LaGaTe2H2 (Pmm2)

LaGaTe2H2 was derived from YGaSe2H2 (Pmm2; itself made from YSeH by substitution) by replacing Se by Te, then replacing Y by La.

Method
PBEsol: plane-wave DFT (VASP), gave the structure
PET-MAD-S 1.6: machine-learned potential, relaxed for itself

Computing times, on virtual CPUs of a shared server
Method | k-points | One run
PBEsol (VASP) | 10×8×5 | 4.5 min on 1 CPU
PET-MAD-S 1.6 | n/a | under 1 s on 1 CPU
One run is the wall time to compute the 6-atom cell from scratch, at fixed geometry with those k-points, plus any analysis of its bands, orbitals and charges, which differs between methods.

A machine-learned potential finds that this structure, once disturbed, distorts and gains at least 144 meV per atom. The density of states is a broadened average over interpolated bands, and can be 20% or more from the value at the Fermi level itself.

Structure
data_LaGaTe2H2
_symmetry_space_group_name_H-M 'Pmm2'
_symmetry_Int_Tables_number 25
_cell_length_a 3.55
_cell_length_b 4.421
_cell_length_c 7.812
_cell_angle_alpha 90
_cell_angle_beta 90
_cell_angle_gamma 90
loop_
_atom_site_label
_atom_site_fract_x
_atom_site_fract_y
_atom_site_fract_z
H1 0 0 0.6806
H2 0.5 0 0.1039
Ga1 0 0 0.0366
Te1 0.5 0.5 0.835
Te2 0 0.5 0.3184
La1 0.5 0 0.5255

Properties
Method | Formation energy (eV/atom) | Volume per atom (Å³) | Density of states at E_F (states/eV per atom)
PBEsol | −0.383 | 20.44 | 0.22
PET-MAD-S 1.6 | −0.440 | 22.31 | n/a

It has no band gap in PBEsol.

Stability
At 0 K, PET-MAD-S 1.6 finds it unstable, with imaginary vibration at the zone centre (down to 56i cm⁻¹).